Relaxed structures: Hf4CoIr3Sb4

In Hf4CoIr3Sb4, one Sb atom in 8 was replaced by Sn, Te or Bi. All runs used one cell of 24 atoms, in which the atoms and the lattice relaxed.

Sn substituting for Sb in Hf4CoIr3Sb4 (P-43m), 1 in 8, relaxed in r2SCAN (VASP):
{"group": "R3m", "cell": {"a": 8.809, "c": 21.669}, "sites": [["Co", "3a", 0, 0, 0.3759], ["Co", "3a", 0, 0, 0.8752], ["Hf", "3a", 0, 0, 0.4983], ["Hf", "3a", 0, 0, 0.9985], ["Hf", "9b", 0.0029, 0.5014, 0.5004], ["Hf", "9b", 0.0053, 0.5027, 0.0002], ["Ir", "9b", 0.167, 0.334, 0.7082], ["Ir", "9b", 0.1676, 0.3352, 0.2079], ["Sb", "3a", 0, 0, 0.7533], ["Sb", "9b", 0.1713, 0.3427, 0.0824], ["Sb", "9b", 0.1713, 0.3427, 0.5824], ["Sn", "3a", 0, 0, 0.2539]]}

Sn substituting for Sb in Hf4CoIr3Sb4 (P-43m), 1 in 8, relaxed in PBEsol (VASP):
{"group": "R3m", "cell": {"a": 8.764, "c": 21.56}, "sites": [["Co", "3a", 0, 0, 0.1249], ["Co", "3a", 0, 0, 0.6242], ["Hf", "3a", 0, 0, 0.0016], ["Hf", "3a", 0, 0, 0.5016], ["Hf", "9b", 0.1682, 0.3364, 0.8329], ["Hf", "9b", 0.1694, 0.3387, 0.3331], ["Ir", "9b", 0.0006, 0.5003, 0.6252], ["Ir", "9b", 0.0019, 0.5009, 0.1254], ["Sb", "3a", 0, 0, 0.2466], ["Sb", "9b", 0.0095, 0.5047, 0.251], ["Sb", "9b", 0.0096, 0.5048, 0.7509], ["Sn", "3a", 0, 0, 0.7461]]}

Te substituting for Sb in Hf4CoIr3Sb4 (P-43m), 1 in 8, relaxed in r2SCAN (VASP):
{"group": "R3m", "cell": {"a": 8.821, "c": 21.626}, "sites": [["Co", "3a", 0, 0, 0.3751], ["Co", "3a", 0, 0, 0.8745], ["Hf", "3a", 0, 0, 0.4985], ["Hf", "3a", 0, 0, 0.9983], ["Hf", "9b", 0.0021, 0.501, 0.0009], ["Hf", "9b", 0.0064, 0.5032, 0.5001], ["Ir", "9b", 0.0008, 0.5004, 0.3749], ["Ir", "9b", 0.1671, 0.3342, 0.2082], ["Sb", "3a", 0, 0, 0.7535], ["Sb", "9b", 0.1711, 0.3423, 0.0819], ["Sb", "9b", 0.172, 0.3441, 0.5822], ["Te", "3a", 0, 0, 0.2553]]}

Te substituting for Sb in Hf4CoIr3Sb4 (P-43m), 1 in 8, relaxed in PBEsol (VASP):
{"group": "R3m", "cell": {"a": 8.776, "c": 21.515}, "sites": [["Co", "3a", 0, 0, 0.1254], ["Co", "3a", 0, 0, 0.6248], ["Hf", "3a", 0, 0, 0.0018], ["Hf", "3a", 0, 0, 0.5016], ["Hf", "9b", 0.168, 0.3359, 0.3324], ["Hf", "9b", 0.1699, 0.3398, 0.8332], ["Ir", "9b", 0.0006, 0.5003, 0.1251], ["Ir", "9b", 0.167, 0.3341, 0.9584], ["Sb", "3a", 0, 0, 0.2465], ["Sb", "9b", 0.0088, 0.5044, 0.2514], ["Sb", "9b", 0.0104, 0.5052, 0.7511], ["Te", "3a", 0, 0, 0.7449]]}

Bi substituting for Sb in Hf4CoIr3Sb4 (P-43m), 1 in 8, relaxed in r2SCAN (VASP):
{"group": "R3m", "cell": {"a": 8.837, "c": 21.628}, "sites": [["Bi", "3a", 0, 0, 0.2538], ["Co", "3a", 0, 0, 0.3769], ["Co", "3a", 0, 0, 0.8748], ["Hf", "3a", 0, 0, 0.4981], ["Hf", "3a", 0, 0, 0.9984], ["Hf", "9b", 0.0017, 0.5009, 0.0009], ["Hf", "9b", 0.0053, 0.5027, 0.5003], ["Ir", "9b", 0.0004, 0.5002, 0.3751], ["Ir", "9b", 0.169, 0.3379, 0.2077], ["Sb", "3a", 0, 0, 0.7533], ["Sb", "9b", 0.1709, 0.3418, 0.5822], ["Sb", "9b", 0.171, 0.3419, 0.0822]]}

Bi substituting for Sb in Hf4CoIr3Sb4 (P-43m), 1 in 8, relaxed in PBEsol (VASP):
{"group": "R3m", "cell": {"a": 8.792, "c": 21.517}, "sites": [["Bi", "3a", 0, 0, 0.2538], ["Co", "3a", 0, 0, 0.3769], ["Co", "3a", 0, 0, 0.8748], ["Hf", "3a", 0, 0, 0.498], ["Hf", "3a", 0, 0, 0.9984], ["Hf", "9b", 0.002, 0.501, 0.0009], ["Hf", "9b", 0.0054, 0.5027, 0.5003], ["Ir", "9b", 0.0004, 0.5002, 0.3751], ["Ir", "9b", 0.1689, 0.3379, 0.2077], ["Sb", "3a", 0, 0, 0.7533], ["Sb", "9b", 0.171, 0.342, 0.0821], ["Sb", "9b", 0.171, 0.342, 0.5822]]}
